Ag6BiSbTe4Se4 (P1)

This crystal was built from Ag3SbS2Se2 (C2) by replacing 50% of the Sb by Bi in an ordered pattern, then replacing S by Te.

The geometry is from r2SCAN (VASP, 450 eV cutoff). Single-point runs followed with MVS (VASP). Values from PBEsol (VASP) and the machine-learned potential PET-MAD-S 1.6 follow a separate relaxation.

Computing times, on virtual CPUs of a shared Intel Xeon server
Method | k-points | One run
r2SCAN (VASP) | 5×5×4 | not given
r2SCAN (GPAW) | 5×5×4 | 15 min on 8 CPUs
PBEsol (VASP) | 5×5×4 | not given
MVS (VASP) | 5×5×4 | not given
PET-MAD-S 1.6 | n/a | under 1 s on 1 CPU
One run is the wall time to compute the 16-atom cell from scratch, at fixed geometry with those k-points, plus any analysis of its bands, orbitals and charges, which differs between methods.

MVS is the meta-GGA “made very simple”, a forerunner of SCAN. The density of states is a broadened average over interpolated bands, and can be 20% or more from the value at the Fermi level itself.

The crystal is triclinic (P1). Its primitive cell in extended XYZ format, in Å:
16
Lattice="-6.9932 -3.1301 0.0808 -4.1332 3.1355 -5.5315 2.865 -6.2661 -5.61" pbc="T T T"
Te -0.475 -4.548 -8.928
Te -3.412 -4.618 -3.33
Te -4.902 -4.585 -7.722
Te -0.736 -1.458 -2.215
Se -2.033 -7.769 -6.141
Se -2.141 -1.447 -6.279
Se -6.19 -1.539 -4.93
Se 0.83 -4.559 -4.867
Ag -4.086 -9.334 -5.526
Ag -4.158 -3.102 -5.531
Ag -8.306 -2.918 -4.3
Ag -1.264 -6.047 -4.329
Ag -6.988 -6.026 -6.678
Ag -6.967 0.202 -6.718
Bi -5.547 -0.087 -2.741
Sb -2.718 -0.018 -8.331

Method | Formation energy (eV/atom) | Volume per atom (Å³) | Bulk modulus (GPa) | Density of states within 0.4 eV of E_F (states/eV per atom)
r2SCAN | −0.086 | 30.56 | n/a | 0.39
PBEsol | −0.005 | 29.53 | n/a | 0.47
PET-MAD-S 1.6 | −0.079 | 30.64 | 31 | n/a
MVS | n/a | n/a | n/a | 0.29

It has no band gap in r2SCAN, and the states at the Fermi level are mainly Te p, Se p and Ag d.

At 0 K, PET-MAD-S 1.6 finds no imaginary vibration at the zone centre.